Computed properties of CuGeSeTe (P4/mmm)

CuGeSeTe was built from SnGeSeTe (P4/mmm; itself made from GeSe by substitution) by replacing Sn by Cu.

Structure relaxed by r2SCAN in our DFT code. Relaxed separately: PBEsol (VASP) and the machine-learned potential PET-OMat-S.

Computing times, on virtual CPUs of a shared Intel Xeon (Granite Rapids) server
Method | k-points | One run
r2SCAN (our DFT code) | 8×8×6 | 67 s on 1 CPU
r2SCAN (GPAW) | 8×8×6 | not given
PBEsol (VASP) | 8×8×6 | not given
SCAN (VASP) | 8×8×6 | not given
PET-OMat-S | n/a | under 1 s on 1 CPU
One run is the wall time to compute the 4-atom cell from scratch, at fixed geometry with those k-points, plus any analysis of its bands, orbitals and charges, which differs between methods.

A machine-learned potential finds that this structure, once disturbed, distorts and gains at least 44 meV per atom. The Fermi velocity is from interpolated bands, which at times puts it 10 to 20% too low. The density of states is a broadened average over interpolated bands, and can be 20% or more from the value at the Fermi level itself.

The crystal is tetragonal (P4/mmm). Its primitive cell in extended XYZ format, in Å:
4
Lattice="3.8473 0 0 0 3.8473 0 0 0 5.7185" pbc="T T T"
Ge 0 0 0
Se 1.924 1.924 0
Cu 1.924 1.924 2.859
Te 0 0 2.859

Formation energy (eV/atom): r2SCAN gives −0.024, PBEsol gives −0.062, PET-OMat-S gives −0.046
Volume per atom (Å³): r2SCAN gives 21.16, PBEsol gives 20.47, PET-OMat-S gives 21.56
Bulk modulus (GPa): PET-OMat-S gives 65
Density of states at E_F (states/eV per atom): r2SCAN gives 0.43, PBEsol gives 0.45
Shear modulus (GPa): PET-OMat-S gives 27
Debye temperature from elasticity (K): PET-OMat-S gives 243
Highest phonon at Γ (cm⁻¹): PET-OMat-S gives 129
Mean Fermi velocity (10⁵ m/s): r2SCAN gives 6.3, PBEsol gives 6.4

It has no band gap in r2SCAN.

At 0 K, local-orbital PBEsol in the program CP2K finds it unstable, with imaginary vibration at the zone centre (down to 149i cm⁻¹).